Relaxed structures: BeSe

A uniaxial stress strained BeSe along [111]. Positive strain is tensile. The atoms and the rest of the lattice relaxed, so that the only stress is the imposed one.

BeSe (F-43m), -1.5% uniaxial strain along [111], relaxed in PBEsol (VASP):
{"group": "R3m", "cell": {"a": 3.64, "c": 8.76}, "sites": [["Be", "3a", 0, 0, 0.9992], ["Se", "3a", 0, 0, 0.2508]]}

BeSe (F-43m), -1.5% uniaxial strain along [111], relaxed in LDA (GPAW):
{"group": "R3m", "cell": {"a": 3.608, "c": 8.681}, "sites": [["Be", "3a", 0, 0, 0.0008], ["Se", "3a", 0, 0, 0.7492]]}

BeSe (F-43m), -1.5% uniaxial strain along [111], relaxed in r2SCAN (VASP):
{"group": "R3m", "cell": {"a": 3.663, "c": 8.815}, "sites": [["Be", "3a", 0, 0, 0.0007], ["Se", "3a", 0, 0, 0.7493]]}

BeSe (F-43m), -0.75% uniaxial strain along [111], relaxed in PBEsol (VASP):
{"group": "R3m", "cell": {"a": 3.635, "c": 8.827}, "sites": [["Be", "3a", 0, 0, 0.9996], ["Se", "3a", 0, 0, 0.2504]]}

BeSe (F-43m), -0.75% uniaxial strain along [111], relaxed in LDA (GPAW):
{"group": "R3m", "cell": {"a": 3.603, "c": 8.747}, "sites": [["Be", "3a", 0, 0, 0.9996], ["Se", "3a", 0, 0, 0.2504]]}

BeSe (F-43m), -0.75% uniaxial strain along [111], relaxed in r2SCAN (VASP):
{"group": "R3m", "cell": {"a": 3.658, "c": 8.882}, "sites": [["Be", "3a", 0, 0, 0.0003], ["Se", "3a", 0, 0, 0.7497]]}

BeSe (F-43m), +0.75% uniaxial strain along [111], relaxed in PBEsol (VASP):
{"group": "R3m", "cell": {"a": 3.626, "c": 8.96}, "sites": [["Be", "3a", 0, 0, 0.9997], ["Se", "3a", 0, 0, 0.7503]]}

BeSe (F-43m), +0.75% uniaxial strain along [111], relaxed in LDA (GPAW):
{"group": "R3m", "cell": {"a": 3.593, "c": 8.879}, "sites": [["Be", "3a", 0, 0, 0.9997], ["Se", "3a", 0, 0, 0.7503]]}

BeSe (F-43m), +0.75% uniaxial strain along [111], relaxed in r2SCAN (VASP):
{"group": "R3m", "cell": {"a": 3.649, "c": 9.016}, "sites": [["Be", "3a", 0, 0, 0.0003], ["Se", "3a", 0, 0, 0.2497]]}

BeSe (F-43m), +1.5% uniaxial strain along [111], relaxed in PBEsol (VASP):
{"group": "R3m", "cell": {"a": 3.622, "c": 9.027}, "sites": [["Be", "3a", 0, 0, 0.0006], ["Se", "3a", 0, 0, 0.2494]]}

BeSe (F-43m), +1.5% uniaxial strain along [111], relaxed in LDA (GPAW):
{"group": "R3m", "cell": {"a": 3.589, "c": 8.945}, "sites": [["Be", "3a", 0, 0, 0.0007], ["Se", "3a", 0, 0, 0.2493]]}

BeSe (F-43m), +1.5% uniaxial strain along [111], relaxed in r2SCAN (VASP):
{"group": "R3m", "cell": {"a": 3.645, "c": 9.083}, "sites": [["Be", "3a", 0, 0, 0.0005], ["Se", "3a", 0, 0, 0.2495]]}

BeSe (F-43m), +1.5% uniaxial strain along [111], other dimensions held, relaxed in PBEsol (VASP):
{"group": "R3m", "cell": {"a": 3.631, "c": 9.027}, "sites": [["Be", "3a", 0, 0, 0.0005], ["Se", "3a", 0, 0, 0.2495]]}

BeSe (F-43m), +1.5% uniaxial strain along [111], other dimensions held, relaxed in LDA (GPAW):
{"group": "R3m", "cell": {"a": 3.598, "c": 8.945}, "sites": [["Be", "3a", 0, 0, 0.0006], ["Se", "3a", 0, 0, 0.2494]]}

BeSe (F-43m), +1.5% uniaxial strain along [111], other dimensions held, relaxed in r2SCAN (VASP):
{"group": "R3m", "cell": {"a": 3.654, "c": 9.083}, "sites": [["Be", "3a", 0, 0, 0.9996], ["Se", "3a", 0, 0, 0.7504]]}
